Relaxed structures: GeSi5C5Sn

In GeSi5C5Sn, one Si atom in 20 (site 1 of 5) was replaced by Al, Ga or Bi. All runs used one cell of 48 atoms, in which the atoms and the lattice relaxed.

GeSi5C5Sn (P3m1), relaxed in PBE (GPAW):
{"group": "P3m1", "cell": {"a": 3.254, "c": 16.808}, "sites": [["C", "1a", 0, 0, 0.9858], ["C", "1b", "1/3", "2/3", 0.1715], ["C", "1b", "1/3", "2/3", 0.6883], ["C", "1c", "2/3", "1/3", 0.3172], ["C", "1c", "2/3", "1/3", 0.8379], ["Ge", "1a", 0, 0, 0.5108], ["Si", "1a", 0, 0, 0.6552], ["Si", "1b", "1/3", "2/3", 0.2814], ["Si", "1b", "1/3", "2/3", 0.8031], ["Si", "1c", "2/3", "1/3", 0.4298], ["Si", "1c", "2/3", "1/3", 0.9515], ["Sn", "1a", 0, 0, 0.1174]]}

Al substituting for Si (site 1 of 5) in GeSi5C5Sn (P3m1), 1 in 20, relaxed in PBE (GPAW):
{"group": "P3m1", "cell": {"a": 6.532, "c": 16.799}, "sites": [["Al", "1a", 0, 0, 0.283], ["C", "1a", 0, 0, 0.1664], ["C", "1a", 0, 0, 0.6878], ["C", "1b", "1/3", "2/3", 0.986], ["C", "1c", "2/3", "1/3", 0.3178], ["C", "1c", "2/3", "1/3", 0.8371], ["C", "3d", 0.1668, 0.3335, 0.8375], ["C", "3d", 0.1734, 0.3468, 0.3192], ["C", "3d", 0.3349, 0.1674, 0.9851], ["C", "3d", 0.5002, 0.0004, 0.6879], ["C", "3d", 0.5003, 0.0006, 0.1719], ["Ge", "1b", "1/3", "2/3", 0.5138], ["Ge", "3d", 0.3302, 0.1651, 0.5096], ["Si", "1a", 0, 0, 0.803], ["Si", "1b", "1/3", "2/3", 0.6564], ["Si", "1c", "2/3", "1/3", 0.4296], ["Si", "1c", "2/3", "1/3", 0.951], ["Si", "3d", 0.0045, 0.5022, 0.2824], ["Si", "3d", 0.1666, 0.3332, 0.9517], ["Si", "3d", 0.1703, 0.3407, 0.4291], ["Si", "3d", 0.3333, 0.1666, 0.655], ["Si", "3d", 0.5002, 0.0004, 0.803], ["Sn", "1b", "1/3", "2/3", 0.1187], ["Sn", "3d", 0.3335, 0.1668, 0.1175]]}

Ga substituting for Si (site 1 of 5) in GeSi5C5Sn (P3m1), 1 in 20, relaxed in PBE (GPAW):
{"group": "P3m1", "cell": {"a": 6.546, "c": 16.791}, "sites": [["C", "1a", 0, 0, 0.1634], ["C", "1a", 0, 0, 0.6876], ["C", "1b", "1/3", "2/3", 0.986], ["C", "1c", "2/3", "1/3", 0.3181], ["C", "1c", "2/3", "1/3", 0.8367], ["C", "3d", 0.1668, 0.3336, 0.8372], ["C", "3d", 0.1759, 0.3518, 0.3203], ["C", "3d", 0.3353, 0.1677, 0.9847], ["C", "3d", 0.5002, 0.0005, 0.6877], ["C", "3d", 0.5003, 0.0005, 0.1721], ["Ga", "1a", 0, 0, 0.2829], ["Ge", "1b", "1/3", "2/3", 0.5144], ["Ge", "3d", 0.3307, 0.1653, 0.5093], ["Si", "1a", 0, 0, 0.8029], ["Si", "1b", "1/3", "2/3", 0.6564], ["Si", "1c", "2/3", "1/3", 0.4301], ["Si", "1c", "2/3", "1/3", 0.9505], ["Si", "3d", 0.0045, 0.5022, 0.2828], ["Si", "3d", 0.1666, 0.3333, 0.9515], ["Si", "3d", 0.1709, 0.3419, 0.4302], ["Si", "3d", 0.3332, 0.1666, 0.6548], ["Si", "3d", 0.5003, 0.0005, 0.8028], ["Sn", "1b", "1/3", "2/3", 0.119], ["Sn", "3d", 0.3352, 0.1676, 0.1171]]}

Bi substituting for Si (site 1 of 5) in GeSi5C5Sn (P3m1), 1 in 20, relaxed in PBE (GPAW):
{"group": "P3m1", "cell": {"a": 6.572, "c": 16.969}, "sites": [["Bi", "1a", 0, 0, 0.2801], ["C", "1a", 0, 0, 0.1494], ["C", "1a", 0, 0, 0.6885], ["C", "1b", "1/3", "2/3", 0.9855], ["C", "1c", "2/3", "1/3", 0.3189], ["C", "1c", "2/3", "1/3", 0.8362], ["C", "3d", 0.1669, 0.3337, 0.8372], ["C", "3d", 0.1882, 0.3764, 0.3244], ["C", "3d", 0.337, 0.1685, 0.9823], ["C", "3d", 0.5002, 0.0004, 0.1723], ["C", "3d", 0.5008, 0.0017, 0.6893], ["Ge", "1b", "1/3", "2/3", 0.5231], ["Ge", "3d", 0.3256, 0.1628, 0.5096], ["Si", "1a", 0, 0, 0.8028], ["Si", "1b", "1/3", "2/3", 0.662], ["Si", "1c", "2/3", "1/3", 0.4316], ["Si", "1c", "2/3", "1/3", 0.9478], ["Si", "3d", 0.0016, 0.5008, 0.2824], ["Si", "3d", 0.1669, 0.3338, 0.95], ["Si", "3d", 0.1796, 0.3592, 0.4344], ["Si", "3d", 0.3334, 0.1667, 0.6552], ["Si", "3d", 0.5004, 0.0008, 0.8027], ["Sn", "1b", "1/3", "2/3", 0.1182], ["Sn", "3d", 0.3443, 0.1722, 0.1123]]}
